Relaxed structures: In2Al3AsSb4

In In2Al3AsSb4, every Sb atom was replaced by P or Bi. Each began in the structure of In2Al3AsSb4, and the atoms and the lattice relaxed within its symmetry.

In2Al3AsSb4 (R3m), relaxed in PBEsol+D3(BJ) (VASP):
{"group": "R3m", "cell": {"a": 4.355, "c": 53.21}, "sites": [["Al", "3a", 0, 0, 0.2014], ["Al", "3a", 0, 0, 0.397], ["Al", "3a", 0, 0, 0.6006], ["As", "3a", 0, 0, 0.3512], ["In", "3a", 0, 0, 0.0024], ["In", "3a", 0, 0, 0.7985], ["Sb", "3a", 0, 0, 0.152], ["Sb", "3a", 0, 0, 0.5508], ["Sb", "3a", 0, 0, 0.7463], ["Sb", "3a", 0, 0, 0.9499]]}

In2Al3AsSb4 (R3m), relaxed in r2SCAN-L (VASP):
{"group": "R3m", "cell": {"a": 4.41, "c": 53.987}, "sites": [["Al", "3a", 0, 0, 0.3997], ["Al", "3a", 0, 0, 0.6031], ["Al", "3a", 0, 0, 0.7985], ["As", "3a", 0, 0, 0.6485], ["In", "3a", 0, 0, 0.2013], ["In", "3a", 0, 0, 0.9977], ["Sb", "3a", 0, 0, 0.0504], ["Sb", "3a", 0, 0, 0.2538], ["Sb", "3a", 0, 0, 0.4492], ["Sb", "3a", 0, 0, 0.8477]]}

In2Al3AsSb4 (R3m), relaxed in HISS (our DFT code):
{"group": "R3m", "cell": {"a": 4.384, "c": 53.65}, "sites": [["Al", "3a", 0, 0, 0.3996], ["Al", "3a", 0, 0, 0.603], ["Al", "3a", 0, 0, 0.7988], ["As", "3a", 0, 0, 0.6486], ["In", "3a", 0, 0, 0.2013], ["In", "3a", 0, 0, 0.9977], ["Sb", "3a", 0, 0, 0.0501], ["Sb", "3a", 0, 0, 0.2536], ["Sb", "3a", 0, 0, 0.4492], ["Sb", "3a", 0, 0, 0.8481]]}

In2Al3AsSb4 (R3m), relaxed in optB88-vdW (SIESTA):
{"group": "R3m", "cell": {"a": 4.466, "c": 54.622}, "sites": [["Al", "3a", 0, 0, 0.3996], ["Al", "3a", 0, 0, 0.6029], ["Al", "3a", 0, 0, 0.7986], ["As", "3a", 0, 0, 0.6485], ["In", "3a", 0, 0, 0.2014], ["In", "3a", 0, 0, 0.9977], ["Sb", "3a", 0, 0, 0.0504], ["Sb", "3a", 0, 0, 0.2538], ["Sb", "3a", 0, 0, 0.4492], ["Sb", "3a", 0, 0, 0.8479]]}

In2Al3AsP4 (R3m), relaxed in r2SCAN (our DFT code):
{"group": "R3m", "cell": {"a": 4.014, "c": 49.429}, "sites": [["Al", "3a", 0, 0, 0.4023], ["Al", "3a", 0, 0, 0.5984], ["Al", "3a", 0, 0, 0.7985], ["As", "3a", 0, 0, 0.6477], ["In", "3a", 0, 0, 0.0027], ["In", "3a", 0, 0, 0.1988], ["P", "3a", 0, 0, 0.0544], ["P", "3a", 0, 0, 0.2506], ["P", "3a", 0, 0, 0.4504], ["P", "3a", 0, 0, 0.8462]]}

In2Al3AsP4 (R3m), relaxed in PBEsol (our DFT code):
{"group": "R3m", "cell": {"a": 4.005, "c": 49.253}, "sites": [["Al", "3a", 0, 0, 0.2015], ["Al", "3a", 0, 0, 0.4018], ["Al", "3a", 0, 0, 0.5977], ["As", "3a", 0, 0, 0.3523], ["In", "3a", 0, 0, 0.8012], ["In", "3a", 0, 0, 0.9972], ["P", "3a", 0, 0, 0.1537], ["P", "3a", 0, 0, 0.5495], ["P", "3a", 0, 0, 0.7495], ["P", "3a", 0, 0, 0.9456]]}

In2Al3AsP4 (R3m), relaxed in r2SCAN-L (VASP):
{"group": "R3m", "cell": {"a": 4.007, "c": 49.416}, "sites": [["Al", "3a", 0, 0, 0.4027], ["Al", "3a", 0, 0, 0.5981], ["Al", "3a", 0, 0, 0.7984], ["As", "3a", 0, 0, 0.6475], ["In", "3a", 0, 0, 0.003], ["In", "3a", 0, 0, 0.1986], ["P", "3a", 0, 0, 0.0548], ["P", "3a", 0, 0, 0.2505], ["P", "3a", 0, 0, 0.4505], ["P", "3a", 0, 0, 0.8458]]}

In2Al3AsP4 (R3m), relaxed in HISS (our DFT code):
{"group": "R3m", "cell": {"a": 3.995, "c": 49.151}, "sites": [["Al", "3a", 0, 0, 0.2014], ["Al", "3a", 0, 0, 0.4016], ["Al", "3a", 0, 0, 0.5977], ["As", "3a", 0, 0, 0.3521], ["In", "3a", 0, 0, 0.8012], ["In", "3a", 0, 0, 0.9973], ["P", "3a", 0, 0, 0.1536], ["P", "3a", 0, 0, 0.5496], ["P", "3a", 0, 0, 0.7495], ["P", "3a", 0, 0, 0.9458]]}

In2Al3AsP4 (R3m), relaxed in optB88-vdW (SIESTA):
{"group": "R3m", "cell": {"a": 4.063, "c": 50.058}, "sites": [["Al", "3a", 0, 0, 0.2016], ["Al", "3a", 0, 0, 0.4017], ["Al", "3a", 0, 0, 0.5976], ["As", "3a", 0, 0, 0.3523], ["In", "3a", 0, 0, 0.8012], ["In", "3a", 0, 0, 0.9972], ["P", "3a", 0, 0, 0.154], ["P", "3a", 0, 0, 0.5496], ["P", "3a", 0, 0, 0.7493], ["P", "3a", 0, 0, 0.9454]]}

In2Al3AsBi4 (R3m), relaxed in r2SCAN (our DFT code):
{"group": "R3m", "cell": {"a": 4.521, "c": 55.316}, "sites": [["Al", "3a", 0, 0, 0.3989], ["Al", "3a", 0, 0, 0.6043], ["Al", "3a", 0, 0, 0.7986], ["As", "3a", 0, 0, 0.6488], ["Bi", "3a", 0, 0, 0.0493], ["Bi", "3a", 0, 0, 0.2546], ["Bi", "3a", 0, 0, 0.4488], ["Bi", "3a", 0, 0, 0.8482], ["In", "3a", 0, 0, 0.2022], ["In", "3a", 0, 0, 0.9964]]}

In2Al3AsBi4 (R3m), relaxed in PBEsol (our DFT code):
{"group": "R3m", "cell": {"a": 4.507, "c": 55.082}, "sites": [["Al", "3a", 0, 0, 0.3987], ["Al", "3a", 0, 0, 0.6043], ["Al", "3a", 0, 0, 0.7985], ["As", "3a", 0, 0, 0.649], ["Bi", "3a", 0, 0, 0.0492], ["Bi", "3a", 0, 0, 0.2547], ["Bi", "3a", 0, 0, 0.4488], ["Bi", "3a", 0, 0, 0.8482], ["In", "3a", 0, 0, 0.2023], ["In", "3a", 0, 0, 0.9963]]}

In2Al3AsBi4 (R3m), relaxed in PBEsol+D3(BJ) (VASP):
{"group": "R3m", "cell": {"a": 4.464, "c": 54.566}, "sites": [["Al", "3a", 0, 0, 0.3986], ["Al", "3a", 0, 0, 0.6044], ["Al", "3a", 0, 0, 0.7985], ["As", "3a", 0, 0, 0.6491], ["Bi", "3a", 0, 0, 0.049], ["Bi", "3a", 0, 0, 0.2547], ["Bi", "3a", 0, 0, 0.4487], ["Bi", "3a", 0, 0, 0.8482], ["In", "3a", 0, 0, 0.2024], ["In", "3a", 0, 0, 0.9962]]}

In2Al3AsBi4 (R3m), relaxed in r2SCAN-L (VASP):
{"group": "R3m", "cell": {"a": 4.527, "c": 55.463}, "sites": [["Al", "3a", 0, 0, 0.3989], ["Al", "3a", 0, 0, 0.6045], ["Al", "3a", 0, 0, 0.7985], ["As", "3a", 0, 0, 0.6487], ["Bi", "3a", 0, 0, 0.0493], ["Bi", "3a", 0, 0, 0.2548], ["Bi", "3a", 0, 0, 0.4487], ["Bi", "3a", 0, 0, 0.8479], ["In", "3a", 0, 0, 0.2023], ["In", "3a", 0, 0, 0.9963]]}

In2Al3AsBi4 (R3m), relaxed in HISS (our DFT code):
{"group": "R3m", "cell": {"a": 4.484, "c": 54.913}, "sites": [["Al", "3a", 0, 0, 0.2013], ["Al", "3a", 0, 0, 0.3959], ["Al", "3a", 0, 0, 0.601], ["As", "3a", 0, 0, 0.3513], ["Bi", "3a", 0, 0, 0.1517], ["Bi", "3a", 0, 0, 0.5511], ["Bi", "3a", 0, 0, 0.7457], ["Bi", "3a", 0, 0, 0.9507], ["In", "3a", 0, 0, 0.0034], ["In", "3a", 0, 0, 0.798]]}

In2Al3AsBi4 (R3m), relaxed in optB88-vdW (SIESTA):
{"group": "R3m", "cell": {"a": 4.586, "c": 56.09}, "sites": [["Al", "3a", 0, 0, 0.2015], ["Al", "3a", 0, 0, 0.3958], ["Al", "3a", 0, 0, 0.6012], ["As", "3a", 0, 0, 0.3513], ["Bi", "3a", 0, 0, 0.1518], ["Bi", "3a", 0, 0, 0.5512], ["Bi", "3a", 0, 0, 0.7453], ["Bi", "3a", 0, 0, 0.9507], ["In", "3a", 0, 0, 0.0035], ["In", "3a", 0, 0, 0.7977]]}

In2Al3AsBi4 (R3m), held on the lattice of In2Al3AsSb4, relaxed in r2SCAN (our DFT code):
{"group": "R3m", "cell": {"a": 4.412, "c": 53.95}, "sites": [["Al", "3a", 0, 0, 0.2016], ["Al", "3a", 0, 0, 0.3957], ["Al", "3a", 0, 0, 0.6012], ["As", "3a", 0, 0, 0.351], ["Bi", "3a", 0, 0, 0.152], ["Bi", "3a", 0, 0, 0.5513], ["Bi", "3a", 0, 0, 0.7453], ["Bi", "3a", 0, 0, 0.9507], ["In", "3a", 0, 0, 0.0035], ["In", "3a", 0, 0, 0.7976]]}

In2Al3AsBi4 (R3m), held on the lattice of In2Al3AsSb4, relaxed in PBEsol (our DFT code):
{"group": "R3m", "cell": {"a": 4.396, "c": 53.711}, "sites": [["Al", "3a", 0, 0, 0.2017], ["Al", "3a", 0, 0, 0.3956], ["Al", "3a", 0, 0, 0.6014], ["As", "3a", 0, 0, 0.3507], ["Bi", "3a", 0, 0, 0.152], ["Bi", "3a", 0, 0, 0.5514], ["Bi", "3a", 0, 0, 0.7452], ["Bi", "3a", 0, 0, 0.9509], ["In", "3a", 0, 0, 0.0037], ["In", "3a", 0, 0, 0.7975]]}

In2Al3AsBi4 (R3m), held on the lattice of In2Al3AsSb4, relaxed in r2SCAN-L (VASP):
{"group": "R3m", "cell": {"a": 4.41, "c": 53.987}, "sites": [["Al", "3a", 0, 0, 0.2018], ["Al", "3a", 0, 0, 0.3956], ["Al", "3a", 0, 0, 0.6012], ["As", "3a", 0, 0, 0.351], ["Bi", "3a", 0, 0, 0.1523], ["Bi", "3a", 0, 0, 0.5513], ["Bi", "3a", 0, 0, 0.7451], ["Bi", "3a", 0, 0, 0.9506], ["In", "3a", 0, 0, 0.0036], ["In", "3a", 0, 0, 0.7975]]}

In2Al3AsBi4 (R3m), held on the lattice of In2Al3AsSb4, relaxed in HISS (our DFT code):
{"group": "R3m", "cell": {"a": 4.384, "c": 53.651}, "sites": [["Al", "3a", 0, 0, 0.2014], ["Al", "3a", 0, 0, 0.396], ["Al", "3a", 0, 0, 0.601], ["As", "3a", 0, 0, 0.3511], ["Bi", "3a", 0, 0, 0.1519], ["Bi", "3a", 0, 0, 0.5511], ["Bi", "3a", 0, 0, 0.7456], ["Bi", "3a", 0, 0, 0.9506], ["In", "3a", 0, 0, 0.0033], ["In", "3a", 0, 0, 0.7979]]}

In2Al3AsBi4 (R3m), held on the lattice of In2Al3AsSb4, relaxed in optB88-vdW (SIESTA):
{"group": "R3m", "cell": {"a": 4.467, "c": 54.625}, "sites": [["Al", "3a", 0, 0, 0.2017], ["Al", "3a", 0, 0, 0.3958], ["Al", "3a", 0, 0, 0.6013], ["As", "3a", 0, 0, 0.351], ["Bi", "3a", 0, 0, 0.1521], ["Bi", "3a", 0, 0, 0.5513], ["Bi", "3a", 0, 0, 0.7452], ["Bi", "3a", 0, 0, 0.9507], ["In", "3a", 0, 0, 0.0035], ["In", "3a", 0, 0, 0.7975]]}
